Crystal record: Ag6ZnTl (P4/mmm)

This crystal was modelled from Ag6ZnIn (P4/mmm; itself made from Ag3In by substitution) by replacing In by Tl.

Method
VASP relaxed the cell in PBE, with PBE PAW potentials (Zn, Ag, Tl_d), a 450 eV cutoff, Gaussian smearing of 0.1 eV. A copy was also relaxed with the machine-learned potential PET-OMAD-S.

Computing times, on virtual CPUs of a shared server
Method | k-points | One run
PBE (VASP) | 9×9×5 | 2.2 min on 1 CPU
rSCAN (VASP) | 9×9×5 | 3.1 min on 8 CPUs
PET-OMAD-S | n/a | under 1 s on 1 CPU
One run is the wall time to compute the 8-atom cell from scratch, at fixed geometry with those k-points, plus any analysis of its bands, orbitals and charges, which differs between methods.

The density of states is a broadened average over interpolated bands, and can be 20% or more from the value at the Fermi level itself. A review of the runs doubts the density of states from PBE (VASP) and rSCAN (VASP), as the k-mesh, or the interpolation on it, may be too coarse.

Structure
The crystal is tetragonal (P4/mmm). Its primitive cell in JSON:
{"lattice_angstrom": [[4.2037, 0.0, 0.0], [0.0, 0.0, 4.2037], [0.0, -8.3815, 0.0]], "species": ["Zn", "Ag", "Ag", "Ag", "Ag", "Ag", "Ag", "Tl"], "fractional": [[0.0, 0.0, 0.5], [0.5, 0.5, 0.0], [0.5, 0.0, 0.7328], [0.0, 0.5, 0.7328], [0.5, 0.5, 0.5], [0.5, 0.0, 0.2672], [0.0, 0.5, 0.2672], [0.0, 0.0, 0.0]]}

Properties
Formation energy (eV/atom): PBE gives 0.038, PET-OMAD-S gives 0.030
Volume per atom (Å³): PBE gives 18.51, PET-OMAD-S gives 17.15
Bulk modulus (GPa): PET-OMAD-S gives 92
Density of states at E_F (states/eV per atom): PBE gives 0.29

It has no band gap in PBE.

Stability
At 0 K, PET-OMAD-S finds no imaginary vibration in a supercell of 32 atoms. In PBE it is unstable against its elements.